Computed properties of SrLi3 (Fm-3m)

SrLi3 was derived from Sr (Im-3m) by replacing 75% of the Sr by Li in an ordered pattern.

GPAW relaxed the cell in PBEsol, with GPAW's PBE PAW data sets, plane waves to 450 eV, Gaussian smearing of 0.1 eV. A copy was also relaxed with the machine-learned potential PET-OMAD-S.

Computing times, on virtual CPUs of a shared server
Method | k-points | One run
PBEsol (GPAW) | 7×7×7 | 22 s on 1 CPU
r2SCAN (Quantum ESPRESSO) | 7×7×7 | not given
PET-OMAD-S | n/a | under 1 s on 1 CPU
One run is the wall time to compute the 4-atom cell from scratch, at fixed geometry with those k-points, plus any analysis of its bands, orbitals and charges, which differs between methods.

A machine-learned potential finds that this structure, once disturbed, distorts and gains at least 54 meV per atom. In a related crystal, the Drude plasma energy (mean over directions) still moved with a finer grid through the Fermi surface. The plasma energy is the unscreened one, from the bands' slopes on the Fermi surface, which was sampled on a fine grid of its own, and not on the k-mesh. It is not the plasmon's energy, which is shifted by transitions between bands. Among metals that have been measured, Drude fits to optical data mostly come within 10% of such values for simple and noble metals. They are up to about 40% lower for transition metals and their compounds, and lower still for strongly correlated ones. The product ρλ of resistivity and mean free path follows from the Fermi surface alone, which was sampled on a fine grid of its own, and not on the k-mesh. It assumes one mean free path λ for all electrons, and gives neither ρ nor λ by itself. The smaller it is, the less resistivity a thin film's or wire's surfaces add. As a guide to real films it is rough: among metals that have been measured, fits to resistivity against thickness match it for some, and are larger for most, at times tenfold.

The crystal is cubic (Fm-3m). Its primitive cell in POSCAR format:
SrLi3
1.0
0 3.8953 3.8953
3.8953 3.8953 0
-3.8953 0 -3.8953
Li Sr
3 1
Direct
0 0 0
0.25 0.25 0.75
0.75 0.75 0.25
0.5 0.5 0.5

Formation energy (eV/atom): PBEsol gives 0.074, PET-OMAD-S gives 0.068
Volume per atom (Å³): PBEsol gives 29.55, PET-OMAD-S gives 29.14
Drude plasma energy (mean over directions), in eV: PBEsol gives 4.79
Resistivity times mean free path, ρλ (mean over directions), in 10⁻¹⁶ Ω m²: PBEsol gives 12.9

It has no band gap in PBEsol, and the states at the Fermi level are mainly Li p and Sr d.

At 0 K, PBEsol finds no imaginary vibration at the zone centre, though PET-OMAD-S finds it unstable, with imaginary vibration in a supercell of 32 atoms (down to 40i cm⁻¹). In PBEsol it is unstable against its elements.